Relaxed structures: Mo3SnS7Te

A uniaxial stress strained Mo3SnS7Te along [1-100]. Positive strain is tensile. Indices refer to the conventional cell of the ordered crystal (P3m1). The atoms and the rest of the lattice relaxed, so that the only stress is the imposed one.

Mo3SnS7Te (P3m1), relaxed in r2SCAN+D3(BJ):
{"group": "P3m1", "cell": {"a": 3.317, "c": 24.968}, "sites": [["Mo", "1b", "1/3", "2/3", 0.8782], ["Mo", "1c", "2/3", "1/3", 0.1212], ["Mo", "1c", "2/3", "1/3", 0.6389], ["S", "1b", "1/3", "2/3", 0.0608], ["S", "1b", "1/3", "2/3", 0.1817], ["S", "1b", "1/3", "2/3", 0.6976], ["S", "1c", "2/3", "1/3", 0.302], ["S", "1c", "2/3", "1/3", 0.4334], ["S", "1c", "2/3", "1/3", 0.8178], ["S", "1c", "2/3", "1/3", 0.9386], ["Sn", "1b", "1/3", "2/3", 0.3674], ["Te", "1b", "1/3", "2/3", 0.5624]]}

Mo3SnS7Te (P3m1), relaxed in HSE06+D3(BJ):
{"group": "P3m1", "cell": {"a": 3.258, "c": 24.049}, "sites": [["Mo", "1b", "1/3", "2/3", 0.8781], ["Mo", "1c", "2/3", "1/3", 0.1219], ["Mo", "1c", "2/3", "1/3", 0.6372], ["S", "1b", "1/3", "2/3", 0.0592], ["S", "1b", "1/3", "2/3", 0.1844], ["S", "1b", "1/3", "2/3", 0.6983], ["S", "1c", "2/3", "1/3", 0.301], ["S", "1c", "2/3", "1/3", 0.4369], ["S", "1c", "2/3", "1/3", 0.8156], ["S", "1c", "2/3", "1/3", 0.9407], ["Sn", "1b", "1/3", "2/3", 0.3686], ["Te", "1b", "1/3", "2/3", 0.5583]]}

Mo3SnS7Te (P3m1), -0.5% uniaxial strain along [1-100], relaxed in r2SCAN+D3(BJ):
{"group": "Cm", "cell": {"a": 5.716, "b": 3.322, "c": 24.985, "beta": 90.01}, "sites": [["Mo", "2a", 0.1658, 0.5, 0.1213], ["Mo", "2a", 0.1664, 0.5, 0.6389], ["Mo", "2a", 0.3338, 0, 0.8782], ["S", "2a", 0.1674, 0.5, 0.8177], ["S", "2a", 0.1675, 0.5, 0.9387], ["S", "2a", 0.1677, 0.5, 0.4334], ["S", "2a", 0.1681, 0.5, 0.302], ["S", "2a", 0.3322, 0, 0.0608], ["S", "2a", 0.3322, 0, 0.1817], ["S", "2a", 0.3326, 0, 0.6977], ["Sn", "2a", 0.3338, 0, 0.3674], ["Te", "2a", 0.3326, 0, 0.5624]]}

Mo3SnS7Te (P3m1), -0.5% uniaxial strain along [1-100], relaxed in rVV10:
{"group": "Cm", "cell": {"a": 5.813, "b": 3.378, "c": 25.038, "beta": 90.02}, "sites": [["Mo", "2a", 0.166, 0.5, 0.8786], ["Mo", "2a", 0.1669, 0.5, 0.361], ["Mo", "2a", 0.3333, 0, 0.1217], ["S", "2a", 0.1668, 0.5, 0.0605], ["S", "2a", 0.167, 0.5, 0.1827], ["S", "2a", 0.1674, 0.5, 0.6995], ["S", "2a", 0.168, 0.5, 0.5654], ["S", "2a", 0.3323, 0, 0.8175], ["S", "2a", 0.3325, 0, 0.9398], ["S", "2a", 0.333, 0, 0.3018], ["Sn", "2a", 0.3337, 0, 0.6328], ["Te", "2a", 0.3332, 0, 0.4388]]}

Mo3SnS7Te (P3m1), -0.5% uniaxial strain along [1-100], relaxed in HSE06+D3(BJ):
{"group": "Cm", "cell": {"a": 5.615, "b": 3.263, "c": 24.066, "beta": 90.01}, "sites": [["Mo", "2a", 0.1658, 0.5, 0.8781], ["Mo", "2a", 0.1668, 0.5, 0.3628], ["Mo", "2a", 0.3335, 0, 0.122], ["S", "2a", 0.1671, 0.5, 0.0594], ["S", "2a", 0.1673, 0.5, 0.1846], ["S", "2a", 0.1676, 0.5, 0.6991], ["S", "2a", 0.1678, 0.5, 0.5631], ["S", "2a", 0.3321, 0, 0.8155], ["S", "2a", 0.3322, 0, 0.9407], ["S", "2a", 0.333, 0, 0.3016], ["Sn", "2a", 0.3336, 0, 0.6315], ["Te", "2a", 0.3332, 0, 0.4417]]}

Mo3SnS7Te (P3m1), +0.5% uniaxial strain along [1-100], relaxed in r2SCAN+D3(BJ):
{"group": "Cm", "cell": {"a": 5.774, "b": 3.312, "c": 24.953, "beta": 90.01}, "sites": [["Mo", "2a", 0.167, 0.5, 0.1218], ["Mo", "2a", 0.3323, 0, 0.8787], ["Mo", "2a", 0.334, 0, 0.3611], ["S", "2a", 0.1653, 0.5, 0.8183], ["S", "2a", 0.1654, 0.5, 0.9392], ["S", "2a", 0.1669, 0.5, 0.3024], ["S", "2a", 0.3339, 0, 0.0614], ["S", "2a", 0.3339, 0, 0.698], ["S", "2a", 0.3339, 0, 0.1822], ["S", "2a", 0.334, 0, 0.5666], ["Sn", "2a", 0.1666, 0.5, 0.6326], ["Te", "2a", 0.167, 0.5, 0.4375]]}

Mo3SnS7Te (P3m1), +0.5% uniaxial strain along [1-100], relaxed in rVV10:
{"group": "Cm", "cell": {"a": 5.871, "b": 3.368, "c": 24.999, "beta": 90.07}, "sites": [["Mo", "2a", 0.1675, 0.5, 0.1217], ["Mo", "2a", 0.3314, 0, 0.8786], ["Mo", "2a", 0.3339, 0, 0.361], ["S", "2a", 0.1641, 0.5, 0.8175], ["S", "2a", 0.1647, 0.5, 0.9397], ["S", "2a", 0.1664, 0.5, 0.3019], ["S", "2a", 0.3335, 0, 0.6995], ["S", "2a", 0.3341, 0, 0.0605], ["S", "2a", 0.3348, 0, 0.1827], ["S", "2a", 0.3355, 0, 0.5654], ["Sn", "2a", 0.167, 0.5, 0.6328], ["Te", "2a", 0.1672, 0.5, 0.4388]]}

Mo3SnS7Te (P3m1), +0.5% uniaxial strain along [1-100], relaxed in HSE06+D3(BJ):
{"group": "Cm", "cell": {"a": 5.671, "b": 3.254, "c": 24.041, "beta": 90.03}, "sites": [["Mo", "2a", 0.167, 0.5, 0.122], ["Mo", "2a", 0.3321, 0, 0.8781], ["Mo", "2a", 0.3339, 0, 0.3628], ["S", "2a", 0.1651, 0.5, 0.8156], ["S", "2a", 0.1653, 0.5, 0.9406], ["S", "2a", 0.1667, 0.5, 0.3017], ["S", "2a", 0.3336, 0, 0.6991], ["S", "2a", 0.3339, 0, 0.0595], ["S", "2a", 0.3341, 0, 0.1845], ["S", "2a", 0.3346, 0, 0.5632], ["Sn", "2a", 0.1666, 0.5, 0.6315], ["Te", "2a", 0.167, 0.5, 0.4416]]}

Mo3SnS7Te (P3m1), +1% uniaxial strain along [1-100], relaxed in r2SCAN+D3(BJ):
{"group": "Cm", "cell": {"a": 5.802, "b": 3.308, "c": 24.935, "beta": 90.01}, "sites": [["Mo", "2a", 0.1673, 0.5, 0.8782], ["Mo", "2a", 0.3326, 0, 0.6389], ["Mo", "2a", 0.3329, 0, 0.1213], ["S", "2a", 0.1652, 0.5, 0.6976], ["S", "2a", 0.1657, 0.5, 0.0608], ["S", "2a", 0.1658, 0.5, 0.1817], ["S", "2a", 0.3343, 0, 0.4334], ["S", "2a", 0.3344, 0, 0.8178], ["S", "2a", 0.3346, 0, 0.9386], ["S", "2a", 0.3353, 0, 0.302], ["Sn", "2a", 0.1668, 0.5, 0.3674], ["Te", "2a", 0.1651, 0.5, 0.5625]]}

Mo3SnS7Te (P3m1), +1% uniaxial strain along [1-100], relaxed in rVV10:
{"group": "Cm", "cell": {"a": 5.901, "b": 3.363, "c": 24.978, "beta": 90.01}, "sites": [["Mo", "2a", 0.1677, 0.5, 0.8783], ["Mo", "2a", 0.3321, 0, 0.639], ["Mo", "2a", 0.3323, 0, 0.1214], ["S", "2a", 0.1646, 0.5, 0.698], ["S", "2a", 0.1651, 0.5, 0.0603], ["S", "2a", 0.1652, 0.5, 0.1825], ["S", "2a", 0.3348, 0, 0.8173], ["S", "2a", 0.335, 0, 0.4346], ["S", "2a", 0.335, 0, 0.9395], ["S", "2a", 0.3362, 0, 0.3005], ["Sn", "2a", 0.1675, 0.5, 0.3672], ["Te", "2a", 0.1646, 0.5, 0.5613]]}

Mo3SnS7Te (P3m1), +1% uniaxial strain along [1-100], relaxed in HSE06+D3(BJ):
{"group": "Cm", "cell": {"a": 5.699, "b": 3.249, "c": 24.028, "beta": 90.02}, "sites": [["Mo", "2a", 0.1671, 0.5, 0.878], ["Mo", "2a", 0.3327, 0, 0.1219], ["Mo", "2a", 0.3328, 0, 0.6373], ["S", "2a", 0.1653, 0.5, 0.6983], ["S", "2a", 0.1654, 0.5, 0.0594], ["S", "2a", 0.1655, 0.5, 0.1844], ["S", "2a", 0.3343, 0, 0.8155], ["S", "2a", 0.3345, 0, 0.9405], ["S", "2a", 0.3347, 0, 0.4368], ["S", "2a", 0.3356, 0, 0.3009], ["Sn", "2a", 0.1669, 0.5, 0.3685], ["Te", "2a", 0.1652, 0.5, 0.5585]]}

Mo3SnS7Te (P3m1), +1% uniaxial strain along [1-100], other dimensions held, relaxed in r2SCAN+D3(BJ):
{"group": "Cm", "cell": {"a": 5.802, "b": 3.317, "c": 24.971, "beta": 90.0}, "sites": [["Mo", "2a", 0.1672, 0.5, 0.1219], ["Mo", "2a", 0.3327, 0, 0.3611], ["Mo", "2a", 0.3327, 0, 0.8788], ["S", "2a", 0.1653, 0.5, 0.3026], ["S", "2a", 0.1656, 0.5, 0.9391], ["S", "2a", 0.1656, 0.5, 0.8185], ["S", "2a", 0.3343, 0, 0.1821], ["S", "2a", 0.3343, 0, 0.0616], ["S", "2a", 0.3345, 0, 0.5667], ["S", "2a", 0.3353, 0, 0.6979], ["Sn", "2a", 0.1671, 0.5, 0.6326], ["Te", "2a", 0.1654, 0.5, 0.4373]]}

Mo3SnS7Te (P3m1), +1% uniaxial strain along [1-100], other dimensions held, relaxed in rVV10:
{"group": "Cm", "cell": {"a": 5.901, "b": 3.373, "c": 25.019, "beta": 90.0}, "sites": [["Mo", "2a", 0.1673, 0.5, 0.1217], ["Mo", "2a", 0.3326, 0, 0.8786], ["Mo", "2a", 0.3328, 0, 0.361], ["S", "2a", 0.1654, 0.5, 0.3021], ["S", "2a", 0.1655, 0.5, 0.9396], ["S", "2a", 0.1655, 0.5, 0.8176], ["S", "2a", 0.3343, 0, 0.1826], ["S", "2a", 0.3343, 0, 0.0607], ["S", "2a", 0.3345, 0, 0.5655], ["S", "2a", 0.3352, 0, 0.6993], ["Sn", "2a", 0.1671, 0.5, 0.6328], ["Te", "2a", 0.1655, 0.5, 0.4386]]}

Mo3SnS7Te (P3m1), +1% uniaxial strain along [1-100], other dimensions held, relaxed in HSE06+D3(BJ):
{"group": "Cm", "cell": {"a": 5.699, "b": 3.258, "c": 24.057, "beta": 90.0}, "sites": [["Mo", "2a", 0.1672, 0.5, 0.122], ["Mo", "2a", 0.3328, 0, 0.8781], ["Mo", "2a", 0.3328, 0, 0.3627], ["S", "2a", 0.1655, 0.5, 0.3018], ["S", "2a", 0.1657, 0.5, 0.9405], ["S", "2a", 0.1657, 0.5, 0.8158], ["S", "2a", 0.3342, 0, 0.1844], ["S", "2a", 0.3343, 0, 0.0597], ["S", "2a", 0.3347, 0, 0.5633], ["S", "2a", 0.3348, 0, 0.699], ["Sn", "2a", 0.1668, 0.5, 0.6314], ["Te", "2a", 0.1655, 0.5, 0.4413]]}
